Crystal record: Tl2PdHgI6 (C2/m)

This crystal was built from Tl2PdHgCl6 (C2/m) by replacing Cl by I.

How was it computed?
The geometry is from r2SCAN (our DFT code, 500 eV cutoff) under symmetry constraints. Single-point runs followed with the hybrid HSE06 (our DFT code). Values from PBEsol (our DFT code) and r2SCAN+SOC (our DFT code) follow a separate relaxation.

Computing times, on virtual CPUs of a shared AMD EPYC server
Method | k-points | One run
r2SCAN (our DFT code) | 4×4×4 | 1.7 min on 1 CPU
PBEsol (our DFT code) | 4×4×4 | 70 s on 1 CPU
mBEEF (VASP) | 4×4×4 | not given
r2SCAN+SOC (our DFT code) | 4×4×4 | 61 s on 4 CPUs
PBEsol0 (VASP) | 3×3×2 | not given
HSE06 (our DFT code) | 3×3×2 | 47 s on 2 CPUs
One run is the wall time to compute the 10-atom cell from scratch, at fixed geometry with those k-points, plus any analysis of its bands, orbitals and charges, which differs between methods.

The formation energy's elemental references include the I2 molecule.

Where are the atoms?
The crystal is monoclinic (C2/m). Its primitive cell in fractional coordinates:
a, b, c = 7.447, 7.447, 9.033 Å; α, β, γ = 111.5°, 111.5°, 64.3°
I 0.2318 0.2318 0.1226
I 0.7682 0.7682 0.8774
I 0.7945 0.3255 0.3431
I 0.2055 0.6745 0.6569
I 0.6745 0.2055 0.6569
I 0.3255 0.7945 0.3431
Pd 0.5 0.5 0.5
Hg 0 0 0
Tl 0.1958 0.1958 0.6827
Tl 0.8042 0.8042 0.3173

Tl has 7 I at 3.50 to 3.80 Å; Pd has 4 I at 2.64 Å.

What does the calculation predict?
Property | r2SCAN | HSE06 | PBEsol | r2SCAN+SOC
Band gap (eV) | 1.41 | 2.02 | 1.06 | 1.23
Formation energy (eV/atom) | −0.625 | n/a | −0.559 | −0.588
Volume per atom (Å³) | 40.69 | n/a | 36.97 | 40.61
Bulk modulus (GPa) | n/a | n/a | 14 | n/a
Harmonic-mean electron mass (m_e) | 1.131 | n/a | 1.034 | n/a
Harmonic-mean hole mass (m_e) | n/a | n/a | 0.70 | n/a

In r2SCAN the gap is indirect; the valence edge is mainly I p and Pd d; the conduction edge is mainly I p and Pd d. The hybrid PBEsol0 in the program VASP disagrees on the band gap, giving 2.65 eV.

What is known of its stability?
At 0 K, r2SCAN finds a vibration that is very soft or unstable.